Relaxed structures: LiAlTe2

In LiAlTe2, one Al atom in 16 was replaced by Ga or Cd. All runs used one cell of 64 atoms, in which the atoms and the lattice relaxed.

LiAlTe2 (I-42d), relaxed in HSEsol (our DFT code):
{"group": "I-42d", "cell": {"a": 6.318, "c": 11.708}, "sites": [["Al", "4b", 0, 0, 0.5], ["Li", "4a", 0, 0, 0], ["Te", "8d", 0.2326, 0.25, 0.625]]}

Ga substituting for Al in LiAlTe2 (I-42d), 1 in 16, relaxed in r2SCAN (our DFT code):
{"group": "I-4", "cell": {"a": 12.777, "c": 23.654}, "sites": [["Al", "2b", 0, 0, 0.5], ["Al", "4f", 0, 0.5, 0], ["Al", "8g", 0.0001, 0.75, 0.625], ["Al", "8g", 0.0001, 0.2498, 0.1249], ["Al", "8g", 0.2499, 0.2499, 0.75], ["Ga", "2a", 0, 0, 0], ["Li", "2c", 0, 0.5, 0.25], ["Li", "2d", 0, 0.5, 0.75], ["Li", "4e", 0, 0, 0.25], ["Li", "8g", 0.0001, 0.75, 0.375], ["Li", "8g", 0.0006, 0.75, 0.8748], ["Li", "8g", 0.2497, 0.75, 0.9999], ["Te", "8g", 0.1153, 0.375, 0.5625], ["Te", "8g", 0.1154, 0.3749, 0.0625], ["Te", "8g", 0.1155, 0.875, 0.5625], ["Te", "8g", 0.1159, 0.8752, 0.0629], ["Te", "8g", 0.1249, 0.1346, 0.6875], ["Te", "8g", 0.125, 0.6348, 0.1874], ["Te", "8g", 0.1251, 0.1347, 0.1876], ["Te", "8g", 0.1251, 0.6346, 0.6874]]}

Ga substituting for Al in LiAlTe2 (I-42d), 1 in 16, relaxed in PBEsol (our DFT code):
{"group": "I-4", "cell": {"a": 12.667, "c": 23.494}, "sites": [["Al", "2b", 0, 0, 0.5], ["Al", "4f", 0, 0.5, 0], ["Al", "8g", 0.0001, 0.7501, 0.625], ["Al", "8g", 0.0001, 0.2497, 0.1249], ["Al", "8g", 0.2498, 0.2498, 0.7501], ["Ga", "2a", 0, 0, 0], ["Li", "2c", 0, 0.5, 0.25], ["Li", "2d", 0, 0.5, 0.75], ["Li", "4e", 0, 0, 0.25], ["Li", "8g", 0.0001, 0.75, 0.375], ["Li", "8g", 0.0006, 0.7499, 0.8748], ["Li", "8g", 0.2496, 0.7501, 0], ["Te", "8g", 0.1172, 0.375, 0.5625], ["Te", "8g", 0.1174, 0.3749, 0.0624], ["Te", "8g", 0.1175, 0.875, 0.5625], ["Te", "8g", 0.1177, 0.8754, 0.0629], ["Te", "8g", 0.1249, 0.1326, 0.6875], ["Te", "8g", 0.125, 0.6329, 0.1874], ["Te", "8g", 0.1251, 0.1328, 0.1877], ["Te", "8g", 0.1251, 0.6326, 0.6874]]}

Ga substituting for Al in LiAlTe2 (I-42d), 1 in 16, relaxed in HSEsol (our DFT code):
{"group": "I-4", "cell": {"a": 12.633, "c": 23.42}, "sites": [["Al", "2b", 0, 0, 0.5], ["Al", "4f", 0, 0.5, 0], ["Al", "8g", 0.0001, 0.7501, 0.625], ["Al", "8g", 0.0002, 0.2497, 0.1249], ["Al", "8g", 0.2498, 0.2499, 0.7501], ["Ga", "2a", 0, 0, 0], ["Li", "2c", 0, 0.5, 0.25], ["Li", "2d", 0, 0.5, 0.75], ["Li", "4e", 0, 0, 0.25], ["Li", "8g", 0.0001, 0.7499, 0.375], ["Li", "8g", 0.0005, 0.75, 0.8749], ["Li", "8g", 0.2496, 0.7501, 0], ["Te", "8g", 0.1163, 0.375, 0.5625], ["Te", "8g", 0.1164, 0.3749, 0.0624], ["Te", "8g", 0.1165, 0.875, 0.5625], ["Te", "8g", 0.1166, 0.8755, 0.0628], ["Te", "8g", 0.1249, 0.1336, 0.6875], ["Te", "8g", 0.1249, 0.6339, 0.1874], ["Te", "8g", 0.1251, 0.6336, 0.6874], ["Te", "8g", 0.1251, 0.1337, 0.1876]]}

Ga substituting for Al in LiAlTe2 (I-42d), 1 in 16, relaxed in HSE06 (VASP):
{"group": "I-4", "cell": {"a": 12.738, "c": 23.635}, "sites": [["Al", "2b", 0, 0, 0.5], ["Al", "4f", 0, 0.5, 0], ["Al", "8g", 0.0001, 0.75, 0.625], ["Al", "8g", 0.0001, 0.2499, 0.125], ["Al", "8g", 0.2499, 0.2499, 0.75], ["Ga", "2a", 0, 0, 0], ["Li", "2c", 0, 0.5, 0.25], ["Li", "2d", 0, 0.5, 0.75], ["Li", "4e", 0, 0, 0.25], ["Li", "8g", 0.0001, 0.75, 0.375], ["Li", "8g", 0.0004, 0.7499, 0.8748], ["Li", "8g", 0.2498, 0.75, 0.9999], ["Te", "8g", 0.1155, 0.375, 0.5625], ["Te", "8g", 0.1156, 0.3749, 0.0625], ["Te", "8g", 0.1156, 0.875, 0.5625], ["Te", "8g", 0.1162, 0.875, 0.0629], ["Te", "8g", 0.1249, 0.1344, 0.6875], ["Te", "8g", 0.125, 0.1345, 0.1876], ["Te", "8g", 0.125, 0.6345, 0.1874], ["Te", "8g", 0.125, 0.6344, 0.6875]]}

Cd substituting for Al in LiAlTe2 (I-42d), 1 in 16, relaxed in r2SCAN (our DFT code):
{"group": "I-4", "cell": {"a": 12.815, "c": 23.643}, "sites": [["Al", "2b", 0, 0, 0.5], ["Al", "4f", 0, 0.5, 0.5002], ["Al", "8g", 0.0003, 0.2497, 0.6251], ["Al", "8g", 0.0041, 0.7473, 0.1251], ["Al", "8g", 0.248, 0.2499, 0.249], ["Cd", "2a", 0, 0, 0], ["Li", "2c", 0, 0.5, 0.25], ["Li", "2d", 0, 0.5, 0.75], ["Li", "4e", 0, 0, 0.2493], ["Li", "8g", 0, 0.2501, 0.8738], ["Li", "8g", 0.0006, 0.7501, 0.3753], ["Li", "8g", 0.2478, 0.2479, 0.5007], ["Te", "8g", 0.1142, 0.3754, 0.0627], ["Te", "8g", 0.1147, 0.8753, 0.5626], ["Te", "8g", 0.1151, 0.3757, 0.5633], ["Te", "8g", 0.1226, 0.1359, 0.1864], ["Te", "8g", 0.1244, 0.6365, 0.6886], ["Te", "8g", 0.1251, 0.8663, 0.0657], ["Te", "8g", 0.1252, 0.1346, 0.6877], ["Te", "8g", 0.1264, 0.6313, 0.1891]]}

Cd substituting for Al in LiAlTe2 (I-42d), 1 in 16, relaxed in PBEsol (our DFT code):
{"group": "I-4", "cell": {"a": 12.707, "c": 23.446}, "sites": [["Al", "2b", 0, 0, 0.5], ["Al", "4f", 0, 0.5, 0.5002], ["Al", "8g", 0.0003, 0.2497, 0.6252], ["Al", "8g", 0.0045, 0.7478, 0.1249], ["Al", "8g", 0.2479, 0.25, 0.249], ["Cd", "2a", 0, 0, 0], ["Li", "2c", 0, 0.5, 0.25], ["Li", "2d", 0, 0.5, 0.75], ["Li", "4e", 0, 0, 0.2494], ["Li", "8g", 0.0001, 0.2501, 0.8735], ["Li", "8g", 0.0005, 0.7501, 0.3754], ["Li", "8g", 0.2477, 0.2479, 0.501], ["Te", "8g", 0.1159, 0.3752, 0.0627], ["Te", "8g", 0.1166, 0.8751, 0.5625], ["Te", "8g", 0.1172, 0.3759, 0.5633], ["Te", "8g", 0.1224, 0.134, 0.1864], ["Te", "8g", 0.1245, 0.6346, 0.6887], ["Te", "8g", 0.1253, 0.1326, 0.6876], ["Te", "8g", 0.1264, 0.6295, 0.1889], ["Te", "8g", 0.1268, 0.8673, 0.0651]]}

Cd substituting for Al in LiAlTe2 (I-42d), 1 in 16, relaxed in HSE06 (VASP):
{"group": "I-4", "cell": {"a": 12.779, "c": 23.607}, "sites": [["Al", "2b", 0, 0, 0.5], ["Al", "4f", 0, 0.5, 0.5001], ["Al", "8g", 0.0003, 0.2498, 0.6251], ["Al", "8g", 0.0041, 0.7472, 0.1253], ["Al", "8g", 0.2481, 0.2498, 0.249], ["Cd", "2a", 0, 0, 0], ["Li", "2c", 0, 0.5, 0.25], ["Li", "2d", 0, 0.5, 0.75], ["Li", "4e", 0, 0, 0.2495], ["Li", "8g", 0.0001, 0.7498, 0.8738], ["Li", "8g", 0.0005, 0.7501, 0.3752], ["Li", "8g", 0.2478, 0.2479, 0.5006], ["Te", "8g", 0.1144, 0.3754, 0.0628], ["Te", "8g", 0.1149, 0.8753, 0.5626], ["Te", "8g", 0.1153, 0.3757, 0.5632], ["Te", "8g", 0.1226, 0.1357, 0.1865], ["Te", "8g", 0.1244, 0.6363, 0.6886], ["Te", "8g", 0.1252, 0.1346, 0.6876], ["Te", "8g", 0.1255, 0.866, 0.0658], ["Te", "8g", 0.1264, 0.6311, 0.1892]]}
